Crystal record: LiSbSe2 (Cm)

LiSbSe2 was derived from LiAsSe2 (P-1) by relaxing it anew from a structure of space group Cc, then replacing As by Sb.

PBEsol: plane-wave DFT (VASP), gave the structure
HSE06@PBE: hybrid DFT (GPAW), at the PBEsol geometry
PET-MAD-S 1.6: machine-learned potential, relaxed for itself
r2SCAN: meta-GGA DFT (GPAW), at the PBEsol geometry

Computing times, on virtual CPUs of a shared server
Method | k-points | One run
PBEsol (VASP) | 5×5×5 | not given
r2SCAN (GPAW) | 5×5×5 | 8.4 min on 4 CPUs
HSE06@PBE (GPAW) | 3×3×3 | 2.2 min on 2 CPUs
PET-MAD-S 1.6 | n/a | under 1 s on 1 CPU
One run is the wall time to compute the 8-atom cell from scratch, at fixed geometry with those k-points, plus any analysis of its bands, orbitals and charges, which differs between methods.

The crystal is monoclinic (Cm). Its 8-atom cell in POSCAR format:
LiSbSe2
1.0
6.3567 -2.8273 -0.1227
6.3567 2.8273 -0.1227
-2.3278 0 5.1756
Li Sb Se
2 2 4
Direct
0.7528 0.2528 0.5117
0.2528 0.7528 0.0117
0.5263 0.0264 0.8015
0.0264 0.5263 0.3015
0.4927 0.9928 0.2505
0.9928 0.4927 0.7505
0.7467 0.2467 0.0016
0.2467 0.7467 0.5016

Li has 6 Se at 2.76 to 2.99 Å; Sb has 6 Se at 2.53 to 3.22 Å.

Property | Method and value
Band gap (eV) | HSE06@PBE gives 0.15, r2SCAN gives 0.12
Formation energy (eV/atom) | PBEsol gives −0.633, PET-MAD-S 1.6 gives −0.708
Volume per atom (Å³) | PBEsol gives 23.05, PET-MAD-S 1.6 gives 24.40

At 0 K, PET-MAD-S 1.6 finds it unstable, with imaginary vibration at the zone centre (down to 31i cm⁻¹).